Relaxed structures: BaSrZr2O6

Biaxial strain was applied to BaSrZr2O6 in the (010) plane. Positive strain is tensile. Indices refer to the conventional cell of the ordered crystal (Amm2). On the cubic axes of the simpler crystal in which Sr and Ba aren't told apart, (010) is of the type {110}. The atoms and the rest of the lattice relaxed, so that the only stress is the imposed one.

BaSrZr2O6 (Amm2), -3% biaxial strain in the (010) plane, relaxed in PBE (VASP):
{"group": "Amm2", "cell": {"a": 8.154, "b": 6.072, "c": 5.779}, "sites": [["Ba", "2b", 0.5, 0, 0.0033], ["O", "2a", 0, 0, 0.5216], ["O", "2b", 0.5, 0, 0.5128], ["O", "8f", 0.243, 0.2491, 0.2556], ["Sr", "2a", 0, 0, 0.994], ["Zr", "4c", 0.2469, 0, 0.5019]]}

BaSrZr2O6 (Amm2), -1.5% biaxial strain in the (010) plane, relaxed in PBE (VASP):
{"group": "Amm2", "cell": {"a": 8.28, "b": 6.007, "c": 5.868}, "sites": [["Ba", "2b", 0.5, 0, 0.0036], ["O", "2a", 0, 0, 0.5156], ["O", "2b", 0.5, 0, 0.5088], ["O", "8f", 0.2431, 0.2492, 0.7575], ["Sr", "2a", 0, 0, 0.9932], ["Zr", "4c", 0.2468, 0, 0.5033]]}

BaSrZr2O6 (Amm2), +1.5% biaxial strain in the (010) plane, relaxed in PBE (VASP):
{"group": "Amm2", "cell": {"a": 8.532, "b": 5.887, "c": 6.047}, "sites": [["Ba", "2b", 0.5, 0, 0.9993], ["O", "2a", 0, 0, 0.5219], ["O", "2b", 0.5, 0, 0.5099], ["O", "8f", 0.2439, 0.2456, 0.7639], ["Sr", "2a", 0, 0, 0.9677], ["Zr", "4c", 0.2466, 0, 0.5017]]}

BaSrZr2O6 (Amm2), +3% biaxial strain in the (010) plane, relaxed in PBE (VASP):
{"group": "Amm2", "cell": {"a": 8.658, "b": 5.831, "c": 6.136}, "sites": [["Ba", "2b", 0.5, 0, 0.9951], ["O", "2a", 0, 0, 0.5242], ["O", "2b", 0.5, 0, 0.5118], ["O", "8f", 0.2443, 0.2442, 0.7675], ["Sr", "2a", 0, 0, 0.9546], ["Zr", "4c", 0.2466, 0, 0.5011]]}

BaSrZr2O6 (Amm2), +3% biaxial strain in the (010) plane, other dimensions held, relaxed in PBE (VASP):
{"group": "Amm2", "cell": {"a": 8.658, "b": 5.946, "c": 6.136}, "sites": [["Ba", "2b", 0.5, 0, 0.9926], ["O", "2a", 0, 0, 0.5254], ["O", "2b", 0.5, 0, 0.5126], ["O", "8f", 0.2445, 0.2444, 0.7689], ["Sr", "2a", 0, 0, 0.953], ["Zr", "4c", 0.2467, 0, 0.4993]]}
